Computed properties of Ru4NiCu3Al8 (Amm2)

The starting structure is that of RuAl (Pm-3m), with 1/8 of the Ru replaced by Ni and 3/8 of the Ru replaced by Cu in one ordered arrangement.

Method
The geometry is from r2SCAN (VASP, 500 eV cutoff) under symmetry constraints. Values from PBEsol (VASP) and the machine-learned potential PET-OMat-S follow a separate relaxation.

Computing times, on virtual CPUs of a shared Intel Xeon server
Method | k-points | One run
r2SCAN (VASP) | 11×6×6 | not given
r2SCAN (GPAW) | 11×6×6 | 21 min on 8 CPUs
PBEsol (VASP) | 11×6×6 | not given
PET-OMat-S | n/a | under 1 s on 1 CPU
One run is the wall time to compute the 16-atom cell from scratch, at fixed geometry with those k-points, plus any analysis of its bands, orbitals and charges, which differs between methods.

The properties listed below are for a state with no moment on Ni. The density of states is a broadened average over interpolated bands, and can be 20% or more from the value at the Fermi level itself. The k-mesh alone can make changes of about 3% in the density of states, so its trend here is hardly resolved.

Structure
The crystal is orthorhombic, Amm2 (No. 38), with a = 3.002 Å, b = 5.843 Å, c = 23.678 Å. Its sites are Al 4d (0, 0.250, 0.2499), 4d (0, 0.259, 0.3723), 4d (0, 0.249, 0.0003), 4d (0, 0.244, 0.1277); Ni 2b (1/2, 0, 0.1880); Cu 2b (1/2, 0, 0.4350), 2b (1/2, 0, 0.5648), 2b (1/2, 0, 0.0628); Ru 2b (1/2, 0, 0.8111), 2b (1/2, 0, 0.3128), 2b (1/2, 0, 0.6849), 2b (1/2, 0, 0.9401).

Stability
At 0 K, PET-OMat-S finds no imaginary vibration in a supercell of 32 atoms.

Properties
Formation energy (eV/atom): r2SCAN gives −0.605, PBEsol gives −0.545, PET-OMat-S gives −0.537
Volume per atom (Å³): r2SCAN gives 12.98, PBEsol gives 12.93, PET-OMat-S gives 13.30
Bulk modulus (GPa): PET-OMat-S gives 155
Density of states within 0.4 eV of E_F (states/eV per atom): r2SCAN gives 0.32, PBEsol gives 0.35

It has no band gap in r2SCAN.